Relaxed structures: Na3Sb

In Na3Sb, every Na atom was replaced by Li, K or Rb. Each began in the structure of Na3Sb, and the atoms and the lattice relaxed within its symmetry.

Na3Sb (P63/mmc), relaxed in optB88-vdW (CP2K):
{"group": "P6_3/mmc", "cell": {"a": 5.351, "c": 9.516}, "sites": [["Na", "2b", 0, 0, 0.25], ["Na", "4f", "1/3", "2/3", 0.5833], ["Sb", "2c", "1/3", "2/3", 0.25]]}

K3Sb (P63/mmc), relaxed in optB88-vdW (CP2K):
{"group": "P6_3/mmc", "cell": {"a": 6.043, "c": 10.706}, "sites": [["K", "2b", 0, 0, 0.25], ["K", "4f", "1/3", "2/3", 0.5822], ["Sb", "2c", "1/3", "2/3", 0.25]]}

Rb3Sb (P63/mmc), relaxed in optB88-vdW (CP2K):
{"group": "P6_3/mmc", "cell": {"a": 6.348, "c": 11.201}, "sites": [["Rb", "2b", 0, 0, 0.25], ["Rb", "4f", "1/3", "2/3", 0.5824], ["Sb", "2c", "1/3", "2/3", 0.25]]}
